Computed properties of Sn7Ge6Pb3 (Pm)

Sn7Ge6Pb3 was modelled from Sn7Ge6Si3 (Pm; itself made from Sn by substitution) by replacing Si by Pb.

Method
r2SCAN: meta-GGA DFT, gave the structure
PBEsol: plane-wave DFT, relaxed for itself
SevenNet-l3i5: machine-learned potential, relaxed for itself
HISS: hybrid DFT, relaxed for itself

Computing times, on virtual CPUs of a shared AMD EPYC server
Method | k-points | One run
r2SCAN | 6×8×2 | 2.9 min on 2 CPUs
PBEsol | 6×8×2 | 2.2 min on 2 CPUs
r2SCAN+rVV10 | 6×8×2 | 1.8 min on 2 CPUs
HSE06 | 6×8×2 | 1.7 min on 16 CPUs
HISS | 6×8×2 | 2.3 min on 12 CPUs
SevenNet-l3i5 | n/a | under 1 s on 1 CPU
One run is the wall time to compute the 16-atom cell from scratch, at fixed geometry with those k-points, plus any analysis of its bands, orbitals and charges, which differs between methods.

HISS tends to make a metal's bands too wide and its moments too large, so a GGA is often nearer to measurement. HISS is a doubly range-separated hybrid on PBE, with exact exchange only at middle range. The density of states is a broadened average over interpolated bands, and can be 20% or more from the value at the Fermi level itself.

Structure
The crystal is monoclinic (Pm). Its primitive cell in POSCAR format:
Sn7Ge6Pb3
1.0
6.3235 0 0.0006
0 4.4667 0
0.0019 0 17.8521
Pb Ge Sn
3 6 7
Direct
0.5193 0 0.0007
0.2219 0 0.131
0.7229 0.5 0.2485
0.772 0.5 0.0029
0.9695 0.5 0.1215
0.4692 0 0.257
0.2585 0 0.3731
0.7584 0.5 0.4931
0.2577 0 0.8784
0.019 0.5 0.3756
0.5214 0 0.4904
0.9875 0.5 0.618
0.2562 0 0.6188
0.4878 0 0.7545
0.756 0.5 0.754
0.0226 0.5 0.8826

Properties
Formation energy (eV/atom): r2SCAN gives 0.096, PBEsol gives 0.115, SevenNet-l3i5 gives 0.089
Volume per atom (Å³): r2SCAN gives 31.52, PBEsol gives 31.23, SevenNet-l3i5 gives 32.58, HISS gives 30.65
Bulk modulus (GPa): SevenNet-l3i5 gives 42
Density of states within 0.4 eV of E_F (states/eV per atom): r2SCAN gives 0.10, PBEsol gives 0.14, HISS gives 0.04

It has no band gap in r2SCAN, and the states at the Fermi level are mainly Sn p and Ge p. It has none in HSE06 or HISS either.

Stability
At 0 K, SevenNet-l3i5 finds no imaginary vibration in a supercell of 64 atoms. In r2SCAN it is unstable against its elements.